Relaxed structures: Ba2Ag3In6

Films of Ba2Ag3In6 with (10-10) faces were cut to different thicknesses. Each has the bulk's composition, and bare surfaces. Indices refer to the conventional cell of the ordered crystal (P-62m). The in-plane lattice was held at the bulk's, and all atoms relaxed.

Ba2Ag3In6 (P-62m), relaxed in PBEsol:
{"group": "P-62m", "cell": {"a": 8.571, "c": 4.645}, "sites": [["Ag", "3g", 0, 0.3689, 0.5], ["Ba", "2c", "1/3", "2/3", 0], ["In", "3f", 0, 0.1984, 0], ["In", "3g", 0, 0.6964, 0.5]]}

The (10-10) surface of Ba2Ag3In6 (P-62m), 7.4 Å film, relaxed in r2SCAN:
11
Lattice="8.6772 0 0 0 4.6959 0 0 0 18.4924" pbc="T T F"
Ag 5.92 2.348 6.712
Ba 0.033 0 6.796
In 3.001 2.348 6.95
In 5.104 0 7.652
In 2.648 0 9.246
Ag 1.178 2.348 9.246
In 7.105 2.348 9.246
In 5.104 0 10.84
In 3.001 2.348 11.542
Ba 0.033 0 11.696
Ag 5.92 2.348 11.78

The (10-10) surface of Ba2Ag3In6 (P-62m), 7.4 Å film, relaxed in PBEsol:
11
Lattice="8.5683 0 0 0 4.6477 0 0 0 18.4924" pbc="T T F"
Ag 5.871 2.324 6.689
Ba 0.022 0 6.833
In 2.971 2.324 6.989
In 5.052 0 7.661
In 2.603 0 9.246
Ag 1.137 2.324 9.246
In 6.983 2.324 9.246
In 5.052 0 10.832
In 2.971 2.324 11.504
Ba 0.022 0 11.659
Ag 5.871 2.324 11.804

The (10-10) surface of Ba2Ag3In6 (P-62m), 14.9 Å film, relaxed in r2SCAN:
22
Lattice="8.6772 0 0 0 4.6959 0 0 0 25.9297" pbc="T T F"
Ag 5.931 2.348 6.805
Ba 8.643 0 6.907
In 2.879 2.348 6.976
In 4.794 0 7.355
Ag 1.197 2.348 9.293
In 7.107 2.348 9.291
In 2.686 0 9.463
In 5.437 0 10.436
In 3.082 2.348 11.517
Ba 0.031 0 11.896
Ag 5.938 2.348 11.937
Ba 4.369 0 14.034
Ag 1.6 2.348 13.993
In 7.421 2.348 14.413
In 1.099 0 15.493
In 7.025 0 16.467
In 2.768 2.348 16.639
Ag 5.535 2.348 16.636
In 0.455 0 18.574
Ba 4.304 0 19.022
In 7.218 2.348 18.954
Ag 1.592 2.348 19.124

The (10-10) surface of Ba2Ag3In6 (P-62m), 14.9 Å film, relaxed in PBEsol:
22
Lattice="8.5683 0 0 0 4.6477 0 0 0 25.9297" pbc="T T F"
Ag 5.9 2.324 6.809
Ba 8.549 0 6.974
In 2.875 2.324 7.083
In 4.798 0 7.456
Ag 1.149 2.324 9.331
In 6.984 2.324 9.324
In 2.627 0 9.495
In 5.344 0 10.509
In 3.027 2.324 11.54
Ba 0.017 0 11.9
Ag 5.854 2.324 11.968
Ba 4.301 0 14.03
Ag 1.57 2.324 13.962
In 7.311 2.324 14.389
In 1.06 0 15.421
In 6.911 0 16.434
In 2.7 2.324 16.606
Ag 5.434 2.324 16.599
In 0.514 0 18.473
In 7.159 2.324 18.846
Ba 4.265 0 18.956
Ag 1.616 2.324 19.121

The (10-10) surface of Ba2Ag3In6 (P-62m), 22.3 Å film, relaxed in r2SCAN:
33
Lattice="8.6772 0 0 0 4.6959 0 0 0 33.367" pbc="T T F"
Ag 5.913 2.348 6.766
Ba 8.611 0 6.86
In 2.841 2.348 6.891
In 4.754 0 7.251
Ag 1.18 2.348 9.239
In 7.076 2.348 9.256
In 2.677 0 9.364
In 5.395 0 10.402
In 3.096 2.348 11.464
Ba 0.026 0 11.759
Ag 5.937 2.348 11.917
Ag 1.641 2.348 13.943
Ba 4.382 0 14.092
In 7.383 2.348 14.401
In 0.897 0 15.221
In 6.992 0 16.684
In 2.702 2.348 16.684
Ag 5.526 2.348 16.684
In 0.897 0 18.146
In 7.383 2.348 18.966
Ba 4.382 0 19.275
Ag 1.641 2.348 19.424
Ag 5.937 2.348 21.45
Ba 0.026 0 21.608
In 3.096 2.348 21.903
In 5.395 0 22.965
In 2.677 0 24.003
Ag 1.18 2.348 24.128
In 7.076 2.348 24.111
In 4.754 0 26.116
Ba 8.611 0 26.507
In 2.841 2.348 26.476
Ag 5.913 2.348 26.601

The (10-10) surface of Ba2Ag3In6 (P-62m), 22.3 Å film, relaxed in PBEsol:
33
Lattice="8.5683 0 0 0 4.6477 0 0 0 33.367" pbc="T T F"
Ag 5.897 2.324 6.807
Ba 8.539 0 6.974
In 2.871 2.324 7.066
In 4.797 0 7.446
Ag 1.139 2.324 9.322
In 6.962 2.324 9.338
In 2.624 0 9.458
In 5.31 0 10.54
In 3.032 2.324 11.537
Ba 0.011 0 11.813
Ag 5.855 2.324 11.998
Ag 1.602 2.324 13.964
Ba 4.304 0 14.125
In 7.273 2.324 14.434
In 0.868 0 15.229
In 6.869 0 16.684
In 2.638 2.324 16.684
Ag 5.418 2.324 16.684
In 0.868 0 18.138
In 7.273 2.324 18.933
Ba 4.304 0 19.242
Ag 1.602 2.324 19.403
Ag 5.855 2.324 21.369
Ba 0.011 0 21.554
In 3.032 2.324 21.83
In 5.31 0 22.827
In 2.624 0 23.909
Ag 1.139 2.324 24.045
In 6.962 2.324 24.029
In 4.797 0 25.921
In 2.871 2.324 26.301
Ba 8.539 0 26.393
Ag 5.897 2.324 26.56
